Relaxed structures from a DFT study of B on O's site in GeO2 (P42/mnm)

They can include metastable forms and reference structures, such as a clean host or a free molecule. Learned potentials proposed many of the starting structures, and made any amorphous part.

A periodic cell (BGe78O155, charge +3), relaxed in r2SCAN:
234
Lattice="0 13.235 2.8701 -13.235 0 2.8701 8.8233 4.4117 11.4803" pbc="T T T"
O -0.935 0.897 1.299
O -5.283 0.842 1.446
O -0.903 5.223 1.417
Ge -2.355 2.193 1.495
O 1.325 1.378 2.789
O 1.334 5.765 2.849
O -7.468 1.332 2.871
O -3.108 1.329 2.908
O -1.367 3.037 2.853
O -5.76 3.072 2.866
Ge -4.414 4.432 2.882
Ge -0.014 4.399 2.864
O -7.405 5.82 2.867
O -3.071 5.768 2.87
O -5.727 7.49 2.867
O -1.347 7.46 2.864
Ge -4.405 8.829 2.869
Ge -0.044 8.808 2.872
O -1.356 11.846 2.871
Ge -10.974 2.234 4.209
O -9.703 0.819 4.269
Ge -6.604 2.189 4.301
Ge -2.216 2.215 4.325
Ge 2.195 2.198 4.268
O -8.018 3.521 4.253
O 0.851 3.547 4.283
O -12.363 3.569 4.265
O -3.556 3.557 4.301
O -9.717 5.213 4.257
O -5.262 5.276 4.313
O -0.869 5.258 4.293
Ge -11.025 6.642 4.31
Ge -6.558 6.646 4.324
Ge -2.208 6.612 4.315
Ge 2.203 6.605 4.299
O -7.931 7.947 4.288
O -3.538 7.976 4.309
O 0.882 8.001 4.281
O -9.655 9.616 4.324
O -5.259 9.676 4.314
O -0.865 9.692 4.313
Ge -6.612 11.003 4.305
Ge -2.253 11.005 4.337
O -3.551 12.384 4.296
O 0.945 12.301 4.476
O -7.492 1.358 5.725
O -10.166 3.051 5.702
O -5.773 3.073 5.727
O -1.347 3.065 5.74
O 3.054 3.054 5.711
Ge -8.828 4.398 5.73
Ge -4.403 4.407 5.748
Ge -0.001 4.412 5.735
O -7.475 5.748 5.713
O -3.064 5.759 5.749
O 1.332 5.768 5.726
O -10.136 7.444 5.734
O -1.336 7.47 5.74
O 3.065 7.464 5.736
Ge -8.756 8.759 5.74
Ge 0.005 8.812 5.746
O -7.472 10.15 5.744
O -12.002 10.353 5.74
O -10.189 11.87 5.74
O -5.766 11.866 5.743
O -1.356 11.931 5.713
Ge -12.928 12.439 5.74
Ge -8.786 13.204 5.741
Ge -0.009 13.286 5.75
O -5.745 7.473 5.762
Ge -4.4 8.814 5.754
O 1.387 10.126 5.753
O -3.066 10.175 5.765
Ge -4.439 13.2 5.753
Ge -6.62 2.206 7.169
O -3.55 3.546 7.175
O 5.26 3.548 7.167
O -7.967 3.551 7.16
O 0.859 3.556 7.166
O -9.69 5.258 7.155
O -5.265 5.258 7.179
O -0.861 5.268 7.176
O 3.528 5.254 7.16
Ge -6.609 6.582 7.179
Ge -2.199 6.614 7.189
Ge 2.199 6.612 7.174
O -7.944 7.932 7.188
O -3.541 7.961 7.186
O 0.853 7.956 7.183
O -9.658 9.614 7.151
O -5.263 9.67 7.184
O -0.852 9.692 7.17
O 3.55 9.669 7.171
Ge -10.905 10.938 7.23
Ge -6.608 11.003 7.187
Ge -2.194 11.039 7.188
Ge 2.2 11.027 7.189
O -7.963 12.353 7.178
O -3.556 12.366 7.181
O 0.857 12.389 7.16
O -5.281 14.074 7.183
O -0.869 14.106 7.164
O -5.755 3.073 8.607
O -1.343 3.06 8.607
Ge -8.837 4.399 8.598
Ge -4.395 4.404 8.612
Ge -0.002 4.411 8.607
Ge 4.371 4.387 8.595
O -7.48 5.743 8.608
O 5.717 5.736 8.573
O -3.065 5.757 8.63
O 1.336 5.764 8.612
O -5.753 7.463 8.609
O -1.352 7.471 8.632
O 3.072 7.467 8.616
Ge -8.807 8.788 8.626
Ge -4.405 8.815 8.621
Ge -0.011 8.816 8.616
Ge 4.394 8.839 8.604
O -7.482 10.155 8.615
O -3.059 10.165 8.618
O 1.334 10.169 8.612
O -10.118 11.849 8.63
O -5.758 11.872 8.617
O -1.344 11.889 8.615
O 3.062 11.882 8.61
Ge -8.809 13.231 8.612
Ge -4.412 13.224 8.619
Ge 0.002 13.23 8.606
Ge 4.408 13.241 8.602
O -3.068 14.58 8.612
O 1.336 14.581 8.583
O 0.872 3.561 10.039
O 3.531 5.258 10.039
Ge -6.621 6.619 10.028
Ge 2.193 6.618 10.044
Ge 6.467 6.604 9.986
O 3.531 9.68 10.041
Ge 2.185 11.028 10.041
O -7.951 12.386 10.049
O 0.857 12.374 10.043
O 5.274 12.391 10.041
O -9.7 14.082 10.022
O -5.277 14.091 10.043
O -0.862 14.088 10.036
O 3.545 14.096 10.031
Ge -2.204 15.435 10.044
Ge 2.195 15.439 10.021
O -3.547 3.566 10.062
O -5.273 5.281 10.054
O -0.872 5.258 10.062
Ge -2.212 6.608 10.077
O -7.961 7.954 10.062
O -3.558 7.952 10.069
O 0.857 7.967 10.057
O 5.275 8.002 10.064
O -5.277 9.663 10.058
O -0.865 9.676 10.059
Ge -6.619 11.024 10.051
Ge -2.215 11.021 10.052
O -3.552 12.374 10.054
Ge 0.013 4.407 11.476
Ge 4.368 4.395 11.478
Ge -4.418 4.464 11.471
O 1.335 5.767 11.493
O 5.661 5.814 11.481
B 8.393 5.892 11.483
O 7.664 7.229 11.482
O -5.775 7.443 11.501
O -1.339 7.464 11.514
O 3.052 7.481 11.492
Ge -4.423 8.81 11.49
Ge -0.009 8.817 11.486
Ge 4.371 8.855 11.48
O -7.484 10.172 11.486
O -3.071 10.163 11.501
O 1.345 10.165 11.505
O 5.736 10.185 11.478
O -5.75 11.874 11.49
O -1.332 11.868 11.483
O 3.077 11.888 11.457
Ge -4.42 13.24 11.48
Ge 0.001 13.24 11.468
Ge 4.406 13.246 11.465
O -7.478 14.592 11.473
O -3.069 14.585 11.478
O 1.344 14.58 11.465
O 5.753 14.594 11.456
O 3.058 16.283 11.469
O -3.081 5.789 11.56
O -0.876 5.231 12.949
Ge 2.209 6.604 12.922
O 5.278 8.004 12.9
O -5.313 9.633 12.937
O 3.548 9.692 12.925
Ge -6.633 11.042 12.916
Ge 6.596 11.036 12.909
Ge -2.21 11.056 12.908
Ge 2.248 11.075 12.892
O -3.554 12.386 12.913
O 0.877 12.373 12.899
O 5.279 12.398 12.905
O -5.267 14.111 12.924
O -0.852 14.077 12.908
O 3.556 14.096 12.908
O 7.955 14.108 12.909
Ge -2.203 15.436 12.898
Ge 2.195 15.431 12.903
Ge 6.567 15.423 12.883
Ge -6.613 15.462 12.902
O 5.269 16.8 12.921
Ge -2.147 6.649 13.008
O 0.804 7.934 12.961
O -3.538 7.979 12.958
O -0.895 9.627 12.962
O -5.346 5.307 13.054
Ge 0.153 8.977 14.349
O -1.32 11.876 14.349
Ge -4.411 13.241 14.346
Ge 0.028 13.217 14.327
O -3.021 14.542 14.336
O 1.347 14.57 14.347
O 5.754 14.593 14.35
O -1.29 16.259 14.329
O 3.056 16.28 14.348
O -3.452 5.554 14.352
Ge -4.36 8.914 14.352
O -3.078 10.238 14.356
O -5.741 11.872 14.355
O -5.768 16.347 14.378
O -3.464 16.714 15.615
Ge -2.081 15.352 15.73
O -3.526 12.429 15.804
O 0.861 16.765 15.783

A periodic cell (BGe78O155, atomic moments summing to 0.9 μB), relaxed in r2SCAN:
234
Lattice="0 13.235 2.8701 -13.235 0 2.8701 8.8233 4.4117 11.4803" pbc="T T T"
O -5.25 0.864 1.428
O -0.889 5.316 1.448
O -0.887 0.858 1.539
Ge -2.201 2.189 1.454
O -7.453 1.328 2.873
O -3.089 1.358 2.888
O -5.753 3.064 2.873
O -1.373 3.084 2.889
O -10.064 3.161 2.947
Ge -4.406 4.409 2.872
Ge -0.015 4.414 2.871
Ge -8.764 4.464 2.884
O -7.45 5.78 2.869
O -3.073 5.768 2.87
O 1.341 5.755 2.865
O -5.751 7.488 2.877
O -1.356 7.497 2.875
Ge -4.398 8.828 2.874
Ge 0.007 8.826 2.869
O -3.048 10.176 2.884
Ge -12.987 0.073 3.017
O 1.305 1.296 2.987
O -9.619 0.798 4.31
Ge -11.18 2.044 4.282
Ge -6.614 2.206 4.312
Ge -2.217 2.207 4.319
Ge 2.204 2.215 4.309
O -12.451 3.578 4.28
O -7.922 3.577 4.32
O -3.555 3.558 4.311
O 0.847 3.561 4.31
O -9.659 5.302 4.314
O -5.269 5.271 4.303
O -0.86 5.28 4.308
Ge -11.032 6.602 4.304
Ge -6.607 6.62 4.32
Ge -2.203 6.618 4.303
Ge 2.2 6.614 4.302
O -7.965 7.956 4.305
O -3.546 7.962 4.302
O 0.853 7.96 4.304
O -9.675 9.679 4.306
O -5.256 9.679 4.302
O -0.842 9.699 4.305
Ge -6.593 11.005 4.306
Ge -2.169 11.066 4.296
O -3.541 12.388 4.308
O 0.852 12.273 4.454
O -10.219 3.025 5.704
O -5.748 3.059 5.747
O -1.354 3.07 5.75
Ge -8.862 4.37 5.732
Ge -4.415 4.412 5.735
Ge -0.003 4.413 5.742
O -7.483 5.755 5.741
O -3.066 5.761 5.735
O 1.344 5.758 5.744
O -10.182 7.482 5.739
O -5.752 7.485 5.741
O -1.349 7.48 5.739
O 3.056 7.472 5.737
Ge -8.821 8.813 5.74
Ge -4.388 8.825 5.729
Ge -0.001 8.822 5.745
O -7.46 10.148 5.74
O -11.884 10.174 5.739
O -3.054 10.176 5.728
O -5.743 11.874 5.741
Ge -4.411 13.232 5.748
O 3.054 3.071 5.75
O 1.375 10.123 5.767
O -10.18 11.882 5.752
O -1.365 11.885 5.771
Ge -8.744 13.151 5.786
Ge -0.032 13.22 5.818
Ge -6.62 2.204 7.175
Ge -2.21 2.207 7.179
O -7.985 3.539 7.173
O -3.55 3.562 7.173
O 0.851 3.561 7.184
O 5.267 3.556 7.175
O -9.702 5.254 7.168
O -5.277 5.275 7.161
O -0.864 5.277 7.177
O 3.56 5.278 7.184
Ge -6.63 6.615 7.162
Ge -2.208 6.615 7.166
Ge 2.201 6.616 7.178
O -7.969 7.961 7.175
O -3.544 7.966 7.164
O 0.851 7.952 7.182
O -9.675 9.673 7.174
O -5.257 9.676 7.163
O -0.856 9.682 7.182
O 3.55 9.684 7.179
Ge -11.016 10.998 7.201
Ge -6.596 11.001 7.179
Ge -2.215 11.022 7.184
Ge 2.199 11.026 7.189
O -7.924 12.323 7.208
O 0.837 12.345 7.229
O -3.556 12.375 7.185
O -5.273 14.09 7.18
O -0.894 14.083 7.232
O -5.763 3.054 8.604
O -1.342 3.062 8.612
O 3.065 3.067 8.613
Ge -8.835 4.41 8.605
Ge -4.422 4.424 8.583
Ge -0.016 4.424 8.612
Ge 4.411 4.407 8.615
O 5.8 5.733 8.633
O -7.502 5.762 8.593
O -3.07 5.781 8.605
O 1.342 5.757 8.619
O -5.764 7.471 8.601
O -1.34 7.484 8.605
O 3.057 7.478 8.614
Ge -8.83 8.816 8.611
Ge -4.41 8.818 8.585
Ge 0.009 8.831 8.612
Ge 4.393 8.838 8.602
O -7.479 10.157 8.614
O -3.07 10.17 8.609
O 1.355 10.162 8.629
O -10.152 11.863 8.637
O -5.763 11.891 8.611
O -1.353 11.88 8.629
O 3.063 11.89 8.621
Ge -8.82 13.227 8.624
Ge -4.417 13.233 8.616
Ge -0.005 13.235 8.642
Ge 4.392 13.251 8.619
O -7.467 14.576 8.617
O -3.079 14.589 8.624
O 1.344 14.586 8.632
O -3.543 3.532 9.996
O 0.873 3.549 10.026
O -5.351 5.204 10.004
O 3.567 5.278 10.05
Ge -6.641 6.606 10.024
Ge 2.207 6.617 10.048
Ge -2.196 6.67 10.027
Ge 6.569 6.704 10.028
O -7.999 7.945 10.042
O -3.557 8.03 10.031
O 0.858 7.963 10.049
O 5.235 7.984 10.045
O -5.296 9.735 9.986
O 3.547 9.69 10.05
Ge -2.211 11.027 10.047
Ge -6.649 11.057 10.038
O 5.257 12.396 10.05
O -0.883 5.262 10.075
O -0.865 9.669 10.055
Ge 2.209 11.036 10.055
O -7.973 12.385 10.061
O -3.561 12.369 10.052
O 0.857 12.372 10.065
O -9.681 14.096 10.056
O -5.273 14.09 10.051
O -0.86 14.095 10.066
O 3.551 14.11 10.057
Ge 2.191 15.448 10.054
O -3.319 5.863 11.263
Ge -4.427 4.304 11.402
O 5.825 5.736 11.449
O -5.854 7.566 11.416
Ge -4.507 8.936 11.413
Ge 0.053 4.361 11.466
Ge 4.429 4.41 11.48
O 1.356 5.746 11.484
O -1.326 7.449 11.51
O 3.066 7.476 11.48
O 7.435 7.516 11.487
Ge 0.018 8.833 11.484
Ge 4.397 8.839 11.492
O -7.485 10.178 11.478
O -3.074 10.165 11.488
O 1.362 10.177 11.489
O 5.741 10.187 11.483
O -5.776 11.9 11.479
O -1.355 11.889 11.482
O 3.073 11.903 11.484
O 7.454 11.915 11.483
Ge -4.417 13.237 11.482
Ge 0.002 13.231 11.491
Ge 4.414 13.259 11.486
O -7.483 14.579 11.483
O -3.058 14.572 11.48
O 1.35 14.579 11.492
O 5.773 14.594 11.496
B -3.737 6.45 12.545
O -4.959 5.631 12.8
O -3.808 7.896 12.773
O -0.75 5.168 12.944
Ge 2.221 6.613 12.921
O 0.877 7.966 12.913
O 5.263 7.957 12.911
O -5.3 9.74 12.916
O -0.835 9.703 12.907
O 3.552 9.688 12.924
Ge -2.204 11.03 12.913
Ge -6.649 11.064 12.918
Ge 2.224 11.05 12.917
Ge 6.601 11.054 12.92
O -3.565 12.367 12.916
O 0.857 12.369 12.922
O 5.268 12.391 12.917
O -5.267 14.11 12.922
O -0.853 14.081 12.921
O 3.565 14.103 12.922
O 7.982 14.108 12.915
Ge -6.635 15.437 12.91
Ge -2.188 15.422 12.908
Ge 2.219 15.434 12.919
O 5.268 16.779 12.918
Ge 6.638 15.451 12.952
Ge -1.842 6.572 13.103
O -3.064 10.127 14.321
O -3.052 14.57 14.339
O 1.358 14.571 14.347
O -1.312 16.277 14.336
O 3.074 16.299 14.349
O 7.512 16.359 14.34
Ge -4.485 8.875 14.365
O -1.359 11.883 14.352
Ge -4.412 13.234 14.351
Ge 0.006 13.228 14.357
O -5.79 16.322 14.369
O -3.503 16.804 15.694
O -3.559 12.362 15.778
Ge -2.199 15.436 15.778
O 0.896 16.741 15.79

A periodic cell (BGe78O155, charge +2, atomic moments summing to 0.8 μB), relaxed in r2SCAN:
234
Lattice="0 13.235 2.8701 -13.235 0 2.8701 8.8233 4.4117 11.4803" pbc="T T T"
O -5.239 0.864 1.427
O -0.776 0.899 1.394
Ge -2.212 2.223 1.434
O -0.874 5.306 1.452
O -7.444 1.33 2.874
O -3.038 1.333 2.854
O 1.34 1.338 2.936
O -5.751 3.068 2.868
O -1.346 3.063 2.864
Ge -4.406 4.415 2.873
Ge -0.004 4.416 2.875
Ge -8.747 4.479 2.893
O -7.442 5.784 2.872
O -3.068 5.765 2.87
O 1.349 5.754 2.865
O -5.752 7.485 2.873
O -1.353 7.49 2.873
Ge -4.41 8.809 2.873
Ge 0.002 8.817 2.87
O -3.063 10.158 2.881
Ge -0.054 13.087 2.91
O -10.07 3.159 2.974
O -9.643 0.824 4.285
Ge -11.049 2.187 4.349
Ge -6.599 2.21 4.31
Ge -2.206 2.207 4.307
Ge 2.21 2.22 4.332
O -3.546 3.55 4.298
O -12.426 3.558 4.27
O -7.918 3.581 4.324
O 0.859 3.56 4.307
O -9.65 5.303 4.321
O -5.261 5.272 4.306
O -0.859 5.273 4.306
Ge -11.024 6.61 4.31
Ge -6.593 6.623 4.321
Ge -2.199 6.616 4.307
Ge 2.208 6.617 4.305
O -7.954 7.952 4.307
O -3.543 7.961 4.305
O 0.859 7.971 4.304
O -9.665 9.664 4.304
O -5.249 9.674 4.308
O -0.852 9.701 4.297
Ge -6.586 10.997 4.308
Ge -2.224 11.01 4.324
O -3.542 12.372 4.299
O 0.914 12.414 4.296
O -10.181 3.063 5.744
O -5.74 3.059 5.745
O -1.345 3.066 5.74
Ge -8.816 4.412 5.748
Ge -4.402 4.409 5.734
Ge 0 4.413 5.742
O -7.464 5.764 5.747
O -3.06 5.758 5.739
O 1.348 5.761 5.742
O -10.175 7.484 5.743
O -5.746 7.48 5.748
O -1.344 7.481 5.741
O 3.062 7.476 5.741
Ge -8.805 8.804 5.744
Ge -4.394 8.81 5.739
Ge -0.001 8.826 5.74
O -11.894 10.192 5.734
O -7.457 10.151 5.745
O 1.341 10.184 5.729
O -10.142 11.87 5.738
O -5.741 11.875 5.742
O -1.335 11.903 5.718
Ge -4.403 13.229 5.743
O 3.062 3.075 5.758
O -3.057 10.169 5.752
Ge -8.72 13.151 5.776
Ge 0.009 13.252 5.762
Ge -6.613 2.203 7.17
Ge -2.203 2.205 7.173
O -7.964 3.549 7.179
O -3.541 3.559 7.172
O 0.853 3.562 7.183
O 5.278 3.558 7.179
O -9.684 5.269 7.177
O -5.267 5.273 7.164
O -0.865 5.276 7.178
O 3.57 5.282 7.187
Ge -6.612 6.616 7.179
Ge -2.204 6.615 7.173
Ge 2.201 6.619 7.177
O -7.956 7.957 7.182
O -3.541 7.959 7.174
O 0.857 7.969 7.176
O -9.67 9.669 7.172
O -5.256 9.668 7.17
O -0.854 9.691 7.174
O 3.542 9.691 7.159
Ge -10.991 11.005 7.176
Ge -6.588 11.001 7.182
Ge -2.192 11.039 7.18
Ge 2.196 11.037 7.171
O -7.928 12.337 7.21
O -3.537 12.379 7.175
O 0.849 12.371 7.182
O -5.253 14.096 7.171
O -0.869 14.092 7.181
O -5.75 3.055 8.603
O -1.34 3.061 8.613
O 3.064 3.065 8.614
Ge -8.825 4.414 8.61
Ge -4.415 4.42 8.58
Ge -0.016 4.424 8.611
Ge 4.408 4.402 8.614
O -7.486 5.761 8.607
O -3.07 5.774 8.624
O 1.34 5.76 8.62
O -5.749 7.465 8.62
O -1.342 7.48 8.615
O 3.052 7.486 8.611
Ge -8.818 8.812 8.611
Ge -4.401 8.821 8.594
Ge 0.005 8.831 8.611
Ge 4.377 8.856 8.594
O -7.474 10.16 8.613
O -3.06 10.175 8.607
O 1.343 10.173 8.61
O -10.171 11.891 8.609
O -5.752 11.888 8.608
O -1.34 11.887 8.617
O 3.056 11.896 8.605
Ge -8.82 13.239 8.618
Ge -4.406 13.233 8.611
Ge -0.003 13.241 8.616
Ge 4.393 13.248 8.609
O -7.468 14.582 8.607
O -3.062 14.583 8.611
O 1.343 14.587 8.624
O 5.817 5.722 8.652
O -3.531 3.531 10.007
O 0.867 3.541 10.024
O -5.336 5.198 10.025
O 3.575 5.282 10.049
Ge -6.635 6.604 10.037
Ge 2.207 6.623 10.045
Ge -2.204 6.659 10.042
Ge 6.518 6.734 10.045
O -3.552 8.012 10.049
O 5.211 8 10.043
O -5.294 9.712 10.003
O 3.537 9.703 10.043
Ge -2.207 11.028 10.044
Ge 2.196 11.042 10.039
Ge -6.642 11.057 10.037
O -7.976 12.385 10.049
O -3.552 12.369 10.049
O 0.855 12.377 10.047
O 5.253 12.388 10.041
O -9.68 14.106 10.046
O -5.266 14.092 10.043
O -0.858 14.095 10.05
O 3.546 14.104 10.047
O -0.888 5.261 10.086
O -7.985 7.952 10.057
O 0.851 7.962 10.053
O -0.869 9.667 10.057
Ge 2.193 15.448 10.055
Ge -4.42 4.287 11.391
O -3.332 5.848 11.355
Ge -4.486 8.919 11.428
Ge 0.066 4.358 11.462
Ge 4.414 4.397 11.476
O 1.364 5.745 11.48
O 5.832 5.723 11.451
O -1.342 7.44 11.529
O -5.808 7.5 11.459
O 3.06 7.485 11.48
O 7.413 7.548 11.48
Ge 0.019 8.839 11.486
Ge 4.381 8.859 11.491
O -7.484 10.178 11.475
O -3.068 10.158 11.493
O 1.356 10.177 11.484
O 5.748 10.183 11.48
O -5.77 11.899 11.478
O -1.35 11.884 11.479
O 3.063 11.898 11.476
O 7.461 11.906 11.481
Ge -4.412 13.238 11.477
Ge 0 13.233 11.478
Ge 4.396 13.238 11.474
O -7.48 14.579 11.473
O -3.054 14.573 11.479
O 1.349 14.575 11.487
O 5.76 14.577 11.46
B -3.73 6.425 12.645
O -3.786 7.867 12.816
O -0.731 5.169 12.942
Ge 2.226 6.614 12.917
O 0.858 7.954 12.922
O 5.253 7.962 12.906
O -5.291 9.729 12.91
O -0.841 9.689 12.919
O 3.549 9.697 12.927
Ge -2.201 11.032 12.913
Ge 6.602 11.05 12.919
Ge -6.647 11.063 12.913
Ge 2.218 11.05 12.911
O -3.556 12.378 12.918
O 0.857 12.369 12.912
O 5.268 12.388 12.909
O -5.263 14.113 12.92
O -0.851 14.08 12.925
O 3.567 14.096 12.917
O 7.968 14.104 12.917
Ge -6.629 15.438 12.891
Ge -2.179 15.415 12.907
Ge 2.218 15.424 12.915
Ge 6.572 15.387 12.909
O 5.264 16.764 12.914
O -4.906 5.569 12.998
Ge -1.804 6.567 13.108
O -3.057 10.131 14.329
Ge -4.414 13.235 14.349
O 1.363 14.564 14.347
O 3.073 16.291 14.346
O 7.43 16.31 14.32
Ge -4.477 8.886 14.365
O -1.353 11.88 14.353
Ge 0.017 13.218 14.353
O -3.07 14.605 14.358
O -5.781 16.31 14.387
O -1.34 16.298 14.354
O -3.554 12.373 15.779
Ge -2.162 15.41 15.788
O 0.907 16.738 15.782
O -3.522 16.851 15.791

A periodic cell (BGe78O155, charge +5), relaxed in r2SCAN:
234
Lattice="0 13.235 2.8701 -13.235 0 2.8701 8.8233 4.4117 11.4803" pbc="T T T"
O -5.26 0.867 1.43
Ge -2.296 2.29 1.45
O -0.868 5.243 1.447
O -0.837 0.833 1.507
O 1.353 1.265 2.854
O -7.46 1.389 2.856
O -3.06 1.352 2.871
O -1.354 3.047 2.869
O -5.762 3.076 2.867
Ge -8.788 4.444 2.871
Ge -4.438 4.439 2.869
Ge 0.003 4.394 2.875
O 1.347 5.742 2.862
O -3.076 5.751 2.863
O -1.35 7.443 2.863
O -5.746 7.478 2.873
Ge -4.4 8.81 2.87
Ge -0.045 8.771 2.874
O -3.042 10.189 2.869
O -1.253 11.848 2.89
O -11.878 0.913 3.006
O -9.638 0.882 4.303
Ge -6.584 2.235 4.323
Ge 2.212 2.198 4.343
Ge -2.26 2.253 4.329
O -12.398 3.472 4.278
O -7.986 3.531 4.297
O 0.85 3.516 4.298
O -3.576 3.568 4.293
O -9.697 5.232 4.3
O -5.275 5.269 4.31
O -0.856 5.251 4.299
Ge -11.026 6.603 4.307
Ge -6.592 6.605 4.305
Ge -2.208 6.591 4.301
Ge 2.215 6.594 4.304
O -7.942 7.946 4.281
O -3.529 7.969 4.301
O 0.884 7.99 4.295
O -9.651 9.65 4.343
O -5.236 9.683 4.308
O -0.87 9.671 4.297
Ge -6.585 10.992 4.309
Ge -2.229 10.998 4.33
O -3.526 12.381 4.305
Ge -10.999 2.216 4.361
Ge -8.806 4.415 5.748
Ge -4.408 4.417 5.743
Ge -0.001 4.403 5.74
O -7.474 5.76 5.733
O -3.065 5.753 5.735
O 1.345 5.758 5.733
O -10.154 7.459 5.739
O -5.754 7.474 5.739
O -1.341 7.456 5.726
O 3.071 7.48 5.726
Ge -8.743 8.731 5.731
Ge -4.395 8.797 5.74
Ge -0.029 8.793 5.736
O -7.468 10.157 5.735
O 1.278 10.246 5.7
O -5.785 11.904 5.735
O -1.273 11.892 5.713
Ge -4.409 13.237 5.742
O -10.18 3.05 5.765
O -5.755 3.074 5.752
O -1.369 3.082 5.751
O 3.073 3.057 5.754
O -11.912 10.247 5.772
O -3.048 10.179 5.76
O -10.36 12.083 5.752
Ge -8.641 13.278 5.813
Ge -0.123 13.353 5.918
O -9.596 9.649 7.139
O 3.528 9.704 7.127
Ge -6.612 2.2 7.182
Ge -2.218 2.207 7.177
O -7.959 3.546 7.176
O 0.862 3.548 7.173
O -3.553 3.555 7.173
O 5.297 3.562 7.191
O -9.679 5.255 7.175
O -5.265 5.269 7.171
O -0.855 5.268 7.173
O 3.553 5.265 7.175
Ge -6.594 6.596 7.177
Ge -2.198 6.607 7.162
Ge 2.209 6.613 7.168
O -7.937 7.939 7.186
O -3.537 7.957 7.174
O 0.877 7.988 7.159
O -5.246 9.672 7.165
O -0.855 9.685 7.166
Ge -10.904 10.826 7.209
Ge -6.578 10.987 7.179
Ge -2.196 11.024 7.198
Ge 2.181 11.056 7.176
O -7.988 12.322 7.201
O -3.536 12.382 7.166
O 0.828 12.408 7.191
O -5.274 14.092 7.168
O -0.912 14.15 7.282
O -10.273 11.942 8.534
O -5.744 3.061 8.617
O -1.346 3.061 8.61
O 3.077 3.062 8.625
Ge -8.814 4.405 8.617
Ge -4.409 4.407 8.588
Ge 0 4.405 8.594
Ge 4.41 4.413 8.612
O -7.474 5.758 8.611
O -3.061 5.753 8.598
O 1.335 5.759 8.612
O 5.747 5.775 8.61
O -5.756 7.478 8.611
O -1.328 7.465 8.595
O 3.056 7.477 8.604
Ge -8.782 8.781 8.629
Ge -4.398 8.813 8.607
Ge 0.007 8.83 8.603
Ge 4.367 8.85 8.594
O -7.474 10.156 8.603
O -3.058 10.166 8.616
O 1.335 10.196 8.598
O -5.765 11.885 8.601
O -1.345 11.893 8.62
O 3.049 11.909 8.594
Ge -4.413 13.231 8.613
Ge 4.416 13.243 8.62
Ge -8.81 13.254 8.633
O -7.465 14.578 8.601
O -3.093 14.597 8.619
O 1.345 14.574 8.629
Ge -0.007 13.239 8.681
O 0.868 3.529 10.028
O -3.523 3.577 10.048
O -5.269 5.285 10.018
Ge -6.628 6.625 10.036
Ge -2.202 6.617 9.997
Ge 2.185 6.611 10.036
Ge 6.531 6.706 10.022
O 0.874 7.981 10.038
O 5.221 7.995 10.05
O -5.274 9.688 10.025
O -0.851 9.688 10.041
O 3.525 9.703 10.03
Ge -6.623 11.028 10.04
Ge 2.202 11.054 10.039
O -7.996 12.357 10.037
O -3.555 12.371 10.048
O 5.266 12.376 10.046
O -9.693 14.085 10.045
O -5.28 14.083 10.045
O -0.879 5.231 10.068
O 3.552 5.271 10.06
O -7.976 7.965 10.065
O -3.547 7.963 10.055
Ge -2.211 11.025 10.056
O 0.854 12.377 10.073
O -0.872 14.097 10.077
O 3.558 14.097 10.051
Ge 2.212 15.442 10.062
Ge 0.023 4.333 11.432
Ge -4.41 4.456 11.402
Ge 8.447 4.565 11.421
O -1.277 7.478 11.415
Ge 4.404 4.401 11.482
O 5.822 5.726 11.483
O -3.064 5.811 11.491
O 1.28 5.753 11.518
O 7.481 7.441 11.484
O -5.78 7.498 11.473
O 3.044 7.477 11.464
Ge -4.449 8.852 11.457
Ge 0.046 8.872 11.467
Ge 4.365 8.867 11.47
O -3.067 10.15 11.492
O -7.496 10.167 11.469
O 1.357 10.193 11.485
O 5.745 10.165 11.475
O -5.771 11.877 11.477
O -1.348 11.876 11.494
O 3.069 11.897 11.478
O 7.47 11.857 11.485
Ge -4.423 13.225 11.477
Ge -0.009 13.238 11.5
Ge 4.41 13.235 11.479
O -7.476 14.584 11.48
O -3.08 14.586 11.483
O 1.352 14.575 11.491
O 5.773 14.588 11.47
O -5.284 5.345 12.814
Ge -2.187 6.845 12.799
Ge 2.228 6.644 12.899
O -3.605 7.949 12.93
O 0.841 7.957 12.919
O 5.221 7.988 12.9
O -0.884 9.642 12.921
O -5.29 9.669 12.917
O 3.531 9.693 12.913
Ge -6.641 11.027 12.904
Ge -2.216 11.029 12.919
Ge 6.594 11.015 12.911
Ge 2.216 11.054 12.915
O -3.565 12.364 12.917
O 0.865 12.379 12.917
O 5.284 12.387 12.913
O -5.282 14.081 12.919
O -0.869 14.086 12.937
O 3.574 14.098 12.927
O 7.977 14.092 12.924
Ge -6.605 15.445 12.911
Ge -2.206 15.432 12.886
Ge 2.223 15.42 12.916
Ge 6.606 15.409 12.893
O 5.306 16.799 12.928
O -1.188 5.128 13.05
B -2.287 4.365 13.695
O -1.403 7.402 14.338
O 1.356 10.18 14.346
Ge -4.452 13.19 14.341
Ge 0.019 13.21 14.338
O -3.113 14.569 14.316
Ge -4.439 8.849 14.363
O -3.073 10.16 14.358
O -1.345 11.879 14.358
O 1.337 14.591 14.366
O -1.348 16.243 14.376
O -5.686 16.3 14.389
O 3.047 16.306 14.364
Ge -2.206 15.224 15.717
O -3.529 12.406 15.794
O 0.787 16.796 15.814
O -3.365 16.904 15.829
